Relaxed structures: PdS2

Biaxial strain was applied to PdS2 in the (001) plane. Positive strain is tensile. The atoms and the rest of the lattice relaxed, so that the only stress is the imposed one.

PdS2 (Pbca), -0.8% biaxial strain in the (001) plane, relaxed in PBE+D3(BJ) (VASP):
{"group": "Pbca", "cell": {"a": 5.466, "b": 5.531, "c": 7.228}, "sites": [["Pd", "4a", 0, 0, 0], ["S", "8c", 0.1036, 0.1089, 0.4128]]}

PdS2 (Pbca), -1.6% biaxial strain in the (001) plane, relaxed in PBE+D3(BJ) (VASP):
{"group": "Pbca", "cell": {"a": 5.422, "b": 5.487, "c": 7.36}, "sites": [["Pd", "4a", 0, 0, 0], ["S", "8c", 0.1025, 0.1083, 0.4119]]}

PdS2 (Pbca), -2.4% biaxial strain in the (001) plane, relaxed in PBE+D3(BJ) (VASP):
{"group": "Pbca", "cell": {"a": 5.378, "b": 5.442, "c": 7.475}, "sites": [["Pd", "4a", 0, 0, 0], ["S", "8c", 0.1011, 0.1074, 0.4108]]}

PdS2 (Pbca), -2.4% biaxial strain in the (001) plane, other dimensions held, relaxed in PBE+D3(BJ) (VASP):
{"group": "Pbca", "cell": {"a": 5.378, "b": 5.442, "c": 7.117}, "sites": [["Pd", "4a", 0, 0, 0], ["S", "8c", 0.101, 0.1069, 0.4074]]}
